Monoclinic Mn3VTaO9 from first principles

The starting structure is that of Bi3TiNbO9 (P21), with Bi replaced by Mn, Nb replaced by Ta, and Ti replaced by V.

VASP relaxed the atoms and the lattice in PBE+U, with PBE PAW potentials (O, V_pv, Mn_pv, Ta_pv), a 520 eV cutoff, Gaussian smearing of 0.05 eV, U = 3.25 eV on V d, U = 3.9 eV on Mn d and 5×4×2 k-points along the computed cell's own vectors. r2SCAN was run once at that geometry, with no U, from the same starting spins. The spins are collinear and spin–orbit coupling is left out, so no moment has an orbital part. An atom's moment is the part within a sphere round it, so the atoms' moments needn't add up to the cell's. In a test, such moments on V to Ni lay typically 0.2 to 0.4 μB from measured ordered moments. In a test, a search of spin orders like the one below ended with antiparallel spins for three in four known antiferromagnets, and with parallel ones for seven in eight ferromagnets.

Computing times, on virtual CPUs of a shared server
Method | k-points | Work | Runs | Total CPU time
PBE+U (VASP) | 5×4×2 | 1 cell of 28 atoms, relaxed | 7 | 6 h
r2SCAN (VASP) | 5×4×2 | 1 cell of 28 atoms, fixed geometry | 1 | 1.7 h
A total includes any relaxation, mostly from another method's geometry, and further runs for band edges, spin states, other properties or references, whose cells and meshes can differ.

The PBE+U formation energy is against the pure elements, each relaxed by the same method but with no U on V or Mn. It includes the fitted corrections of Wang et al. (2021) that the Materials Project uses: −0.687 eV for each O, −1.700 eV for each V and −1.668 eV for each Mn. In a test on known compounds, such values lay typically 0.05 eV per atom from measured enthalpies, and over 0.18 in one case of ten. It doesn't show whether the crystal is stable against other compounds.

Property | Method and value
Net spin moment of the 28-atom cell | PBE+U gives 26.00 μB, r2SCAN gives 26.00 μB
Formation energy | PBE+U gives −2.346 eV/atom
Volume | PBE+U gives 11.42 Å³ per atom

In PBE+U the state given has parallel spins, and a gap at the computed k-points. Its spins started with sizes of 3 μB on V and 5 μB on Mn. The crystal was first relaxed from a start with parallel spins, and two other patterns of signs were then tried at that geometry. The first state is the one given. The nearest other had antiparallel spins that cancel, and lay 82 meV per atom of Mn above it. An order that wasn't tried may lie lower. The relaxation kept the symmetry of the atoms and their starting spins. Any distortions of under 0.02 Å were then averaged out.

The crystal is monoclinic (P21). Its 28-atom cell in fractional coordinates:
a, b, c = 5.026, 5.334, 12.33 Å; α, β, γ = 90°, 104.58°, 90°
O 0.2728 0.0851 0.3029
O 0.9049 0.0815 0.6772
O 0.7272 0.5851 0.6971
O 0.0951 0.5815 0.3228
O 0.3825 0.1594 0.9954
O 0.6175 0.6594 0.0046
O 0.0159 0.308 0.1101
O 0.8775 0.3148 0.8857
O 0.9841 0.8079 0.8899
O 0.1225 0.8148 0.1143
O 0.5482 0.3948 0.2004
O 0.334 0.4052 0.7972
O 0.4518 0.8948 0.7996
O 0.666 0.9052 0.2028
O 0.7578 0.1753 0.449
O 0.2872 0.1496 0.524
O 0.2422 0.6753 0.551
O 0.7128 0.6496 0.476
V 0.35 0.0767 0.1764
V 0.65 0.5767 0.8236
Mn 0.7608 0.0213 0.9961
Mn 0.2392 0.5213 0.0039
Mn 0.9907 0.8884 0.4419
Mn 0.5617 0.8851 0.6
Mn 0.0093 0.3884 0.5581
Mn 0.4383 0.3851 0.4
Ta 0.1473 0.0814 0.8221
Ta 0.8527 0.5814 0.1779

Spin moments in μB, in the same order of atoms:
PBE+U: −0.05 0.00 −0.05 0.00 −0.08 −0.08 0.01 −0.01 0.01 −0.01 0.03 0.00 0.03 0.00 −0.14 −0.11 −0.14 −0.11 0.17 0.17 4.42 4.42 4.14 4.14 4.14 4.14 0.04 0.04
r2SCAN: −0.04 0.03 −0.04 0.03 −0.03 −0.03 0.03 0.01 0.03 0.01 0.04 0.01 0.04 0.01 −0.05 −0.02 −0.05 −0.02 0.22 0.22 4.26 4.26 3.97 4.00 3.97 4.00 0.05 0.05